Relaxed structures: WMoO4

A uniaxial stress strained WMoO4 along [001]. Positive strain is tensile. Indices refer to the conventional cell of the ordered crystal (Cmmm). On the tetragonal axes of the simpler crystal in which Mo and W aren't told apart, [001] is of the type <001>. The atoms and the rest of the lattice relaxed, so that the only stress is the imposed one.

WMoO4 (Cmmm), relaxed in r2SCAN (our DFT code):
{"group": "Cmmm", "cell": {"a": 6.972, "b": 7.002, "c": 2.695}, "sites": [["Mo", "2c", 0, 0.5, 0.5], ["O", "4g", 0.2217, 0.5, 0], ["O", "4j", 0, 0.2163, 0.5], ["W", "2a", 0, 0, 0]]}

WMoO4 (Cmmm), relaxed in r2SCAN-L (VASP):
{"group": "Cmmm", "cell": {"a": 7.004, "b": 7.034, "c": 2.712}, "sites": [["Mo", "2c", 0, 0.5, 0.5], ["O", "4g", 0.2211, 0.5, 0], ["O", "4j", 0, 0.2169, 0.5], ["W", "2a", 0, 0, 0]]}

WMoO4 (Cmmm), -0.75% uniaxial strain along [001], relaxed in r2SCAN (our DFT code):
{"group": "Cmmm", "cell": {"a": 6.983, "b": 7.013, "c": 2.675}, "sites": [["Mo", "2c", 0, 0.5, 0.5], ["O", "4g", 0.222, 0.5, 0], ["O", "4j", 0, 0.2169, 0.5], ["W", "2a", 0, 0, 0]]}

WMoO4 (Cmmm), -0.75% uniaxial strain along [001], relaxed in PBEsol (our DFT code):
{"group": "Cmmm", "cell": {"a": 6.968, "b": 6.996, "c": 2.665}, "sites": [["Mo", "2c", 0, 0.5, 0.5], ["O", "4g", 0.2209, 0.5, 0], ["O", "4j", 0, 0.2174, 0.5], ["W", "2a", 0, 0, 0]]}

WMoO4 (Cmmm), -0.75% uniaxial strain along [001], relaxed in r2SCAN-L (VASP):
{"group": "Cmmm", "cell": {"a": 7.015, "b": 7.045, "c": 2.691}, "sites": [["Mo", "2c", 0, 0.5, 0.5], ["O", "4g", 0.2215, 0.5, 0], ["O", "4j", 0, 0.2175, 0.5], ["W", "2a", 0, 0, 0]]}

WMoO4 (Cmmm), -1.5% uniaxial strain along [001], relaxed in r2SCAN (our DFT code):
{"group": "Cmmm", "cell": {"a": 6.994, "b": 7.024, "c": 2.655}, "sites": [["Mo", "2c", 0, 0.5, 0.5], ["O", "4g", 0.2223, 0.5, 0], ["O", "4j", 0, 0.2175, 0.5], ["W", "2a", 0, 0, 0]]}

WMoO4 (Cmmm), -1.5% uniaxial strain along [001], relaxed in PBEsol (our DFT code):
{"group": "Cmmm", "cell": {"a": 6.979, "b": 7.007, "c": 2.644}, "sites": [["Mo", "2c", 0, 0.5, 0.5], ["O", "4g", 0.2213, 0.5, 0], ["O", "4j", 0, 0.218, 0.5], ["W", "2a", 0, 0, 0]]}

WMoO4 (Cmmm), -1.5% uniaxial strain along [001], relaxed in r2SCAN-L (VASP):
{"group": "Cmmm", "cell": {"a": 7.026, "b": 7.056, "c": 2.671}, "sites": [["Mo", "2c", 0, 0.5, 0.5], ["O", "4g", 0.2218, 0.5, 0], ["O", "4j", 0, 0.2181, 0.5], ["W", "2a", 0, 0, 0]]}

WMoO4 (Cmmm), -2.25% uniaxial strain along [001], relaxed in r2SCAN (our DFT code):
{"group": "Cmmm", "cell": {"a": 7.005, "b": 7.034, "c": 2.634}, "sites": [["Mo", "2c", 0, 0.5, 0.5], ["O", "4g", 0.2227, 0.5, 0], ["O", "4j", 0, 0.2181, 0.5], ["W", "2a", 0, 0, 0]]}

WMoO4 (Cmmm), -2.25% uniaxial strain along [001], relaxed in PBEsol (our DFT code):
{"group": "Cmmm", "cell": {"a": 6.99, "b": 7.017, "c": 2.624}, "sites": [["Mo", "2c", 0, 0.5, 0.5], ["O", "4g", 0.2216, 0.5, 0], ["O", "4j", 0, 0.2185, 0.5], ["W", "2a", 0, 0, 0]]}

WMoO4 (Cmmm), -2.25% uniaxial strain along [001], relaxed in r2SCAN-L (VASP):
{"group": "Cmmm", "cell": {"a": 7.037, "b": 7.067, "c": 2.65}, "sites": [["Mo", "2c", 0, 0.5, 0.5], ["O", "4g", 0.2222, 0.5, 0], ["O", "4j", 0, 0.2187, 0.5], ["W", "2a", 0, 0, 0]]}

WMoO4 (Cmmm), -2.25% uniaxial strain along [001], other dimensions held, relaxed in r2SCAN (our DFT code):
{"group": "Cmmm", "cell": {"a": 6.972, "b": 7.002, "c": 2.634}, "sites": [["Mo", "2c", 0, 0.5, 0.5], ["O", "4g", 0.2225, 0.5, 0], ["O", "4j", 0, 0.2182, 0.5], ["W", "2a", 0, 0, 0]]}

WMoO4 (Cmmm), -2.25% uniaxial strain along [001], other dimensions held, relaxed in PBEsol (our DFT code):
{"group": "Cmmm", "cell": {"a": 6.957, "b": 6.984, "c": 2.624}, "sites": [["Mo", "2c", 0, 0.5, 0.5], ["O", "4g", 0.2215, 0.5, 0], ["O", "4j", 0, 0.2186, 0.5], ["W", "2a", 0, 0, 0]]}

WMoO4 (Cmmm), -2.25% uniaxial strain along [001], other dimensions held, relaxed in r2SCAN-L (VASP):
{"group": "Cmmm", "cell": {"a": 7.003, "b": 7.034, "c": 2.65}, "sites": [["Mo", "2c", 0, 0.5, 0.5], ["O", "4g", 0.222, 0.5, 0], ["O", "4j", 0, 0.2187, 0.5], ["W", "2a", 0, 0, 0]]}
